Relaxed structures: TaWS3Se

The amount of Sb in TaWS3Se was varied, by putting it in place of one S atom (site 3 of 6) in cells of 36 and 12 atoms. In each cell the atoms and the lattice relaxed.

TaWS3Se (P3m1), relaxed in optB88-vdW (CP2K):
{"group": "P3m1", "cell": {"a": 3.298, "c": 25.08}, "sites": [["S", "1a", 0, 0, 0.0577], ["S", "1a", 0, 0, 0.5604], ["S", "1c", "2/3", "1/3", 0.3164], ["S", "1c", "2/3", "1/3", 0.4392], ["S", "1c", "2/3", "1/3", 0.8136], ["S", "1c", "2/3", "1/3", 0.9392], ["Se", "1a", 0, 0, 0.1896], ["Se", "1a", 0, 0, 0.6894], ["Ta", "1a", 0, 0, 0.8765], ["Ta", "1c", "2/3", "1/3", 0.1192], ["W", "1a", 0, 0, 0.3778], ["W", "1c", "2/3", "1/3", 0.621]]}

Sb substituting for S (site 3 of 6) in TaWS3Se (P3m1), 5.56% Sb, relaxed in r2SCAN+D3(BJ) (VASP):
{"group": "P31m", "cell": {"a": 5.669, "c": 25.406}, "sites": [["S", "1a", 0, 0, 0.3149], ["S", "1a", 0, 0, 0.4351], ["S", "1a", 0, 0, 0.9437], ["S", "2b", "1/3", "2/3", 0.3149], ["S", "2b", "1/3", "2/3", 0.4351], ["S", "2b", "1/3", "2/3", 0.8222], ["S", "2b", "1/3", "2/3", 0.9467], ["S", "3c", 0, 0.6667, 0.0627], ["S", "3c", 0, 0.6674, 0.5553], ["Sb", "1a", 0, 0, 0.7997], ["Se", "3c", 0, 0.6649, 0.6812], ["Se", "3c", 0, 0.6666, 0.192], ["Ta", "1a", 0, 0, 0.1234], ["Ta", "2b", "1/3", "2/3", 0.1235], ["Ta", "3c", 0, 0.6642, 0.8851], ["W", "1a", 0, 0, 0.6153], ["W", "2b", "1/3", "2/3", 0.6146], ["W", "3c", 0, 0.6667, 0.375]]}

Sb substituting for S (site 3 of 6) in TaWS3Se (P3m1), 5.56% Sb, relaxed in rev-vdW-DF2 (VASP):
{"group": "P31m", "cell": {"a": 5.664, "c": 25.428}, "sites": [["S", "1a", 0, 0, 0.3141], ["S", "1a", 0, 0, 0.4354], ["S", "1a", 0, 0, 0.945], ["S", "2b", "1/3", "2/3", 0.3141], ["S", "2b", "1/3", "2/3", 0.4355], ["S", "2b", "1/3", "2/3", 0.8218], ["S", "2b", "1/3", "2/3", 0.9477], ["S", "3c", 0, 0.6667, 0.0622], ["S", "3c", 0, 0.6675, 0.5544], ["Sb", "1a", 0, 0, 0.7985], ["Se", "3c", 0, 0.6647, 0.6818], ["Se", "3c", 0, 0.6667, 0.1929], ["Ta", "1a", 0, 0, 0.1235], ["Ta", "2b", "1/3", "2/3", 0.1236], ["Ta", "3c", 0, 0.6643, 0.8856], ["W", "1a", 0, 0, 0.615], ["W", "2b", "1/3", "2/3", 0.6143], ["W", "3c", 0, 0.6667, 0.3748]]}

Sb substituting for S (site 3 of 6) in TaWS3Se (P3m1), 5.56% Sb, relaxed in optB88-vdW (CP2K):
{"group": "P31m", "cell": {"a": 5.709, "c": 25.719}, "sites": [["S", "1a", 0, 0, 0.315], ["S", "1a", 0, 0, 0.4348], ["S", "1a", 0, 0, 0.9452], ["S", "2b", "1/3", "2/3", 0.315], ["S", "2b", "1/3", "2/3", 0.4348], ["S", "2b", "1/3", "2/3", 0.825], ["S", "2b", "1/3", "2/3", 0.9485], ["S", "3c", 0, 0.6667, 0.0629], ["S", "3c", 0, 0.6674, 0.5536], ["Sb", "1a", 0, 0, 0.8007], ["Se", "3c", 0, 0.6648, 0.6796], ["Se", "3c", 0, 0.6666, 0.1916], ["Ta", "1a", 0, 0, 0.123], ["Ta", "2b", "1/3", "2/3", 0.123], ["Ta", "3c", 0, 0.6635, 0.8873], ["W", "1a", 0, 0, 0.6133], ["W", "2b", "1/3", "2/3", 0.6127], ["W", "3c", 0, 0.6667, 0.3749]]}

Sb substituting for S (site 3 of 6) in TaWS3Se (P3m1), 16.7% Sb, relaxed in r2SCAN+D3(BJ) (VASP):
12
Lattice="3.2537 0 0 -1.6269 -2.8178 0 0 0 -25.9904" pbc="T T T"
S 0 -1.879 -24.789
Ta 1.627 -0.939 -23.251
Sb 0 -1.879 -20.934
Se 1.627 -0.939 -17.521
W 0 -1.879 -15.828
S 1.627 -0.939 -14.308
S 0 -1.879 -11.247
W 1.627 -0.939 -9.714
S 0 -1.879 -8.182
Se 1.627 -0.939 -5.071
Ta 0 -1.879 -3.325
S 1.627 -0.939 -1.774

Sb substituting for S (site 3 of 6) in TaWS3Se (P3m1), 16.7% Sb, relaxed in rev-vdW-DF2 (VASP):
12
Lattice="3.254 0 0 -1.627 -2.818 0 0 0 -25.9929" pbc="T T T"
S 0 -1.879 -24.807
Ta 1.627 -0.939 -23.244
Sb 0 -1.879 -20.911
Se 1.627 -0.939 -17.55
W 0 -1.879 -15.832
S 1.627 -0.939 -14.296
S 0 -1.879 -11.265
W 1.627 -0.939 -9.716
S 0 -1.879 -8.168
Se 1.627 -0.939 -5.093
Ta 0 -1.879 -3.322
S 1.627 -0.939 -1.754

Sb substituting for S (site 3 of 6) in TaWS3Se (P3m1), 16.7% Sb, relaxed in optB88-vdW (CP2K):
12
Lattice="3.2852 0 0 -1.6426 -2.8451 0 0 0 -26.2495" pbc="T T T"
S 0 -1.897 -25.067
Ta 1.643 -0.948 -23.531
Sb 0 -1.897 -21.171
Se 1.643 -0.948 -17.663
W 0 -1.897 -15.945
S 1.643 -0.948 -14.416
S 0 -1.897 -11.357
W 1.643 -0.948 -9.813
S 0 -1.897 -8.27
Se 1.643 -0.948 -5.115
Ta 0 -1.897 -3.351
S 1.643 -0.948 -1.797
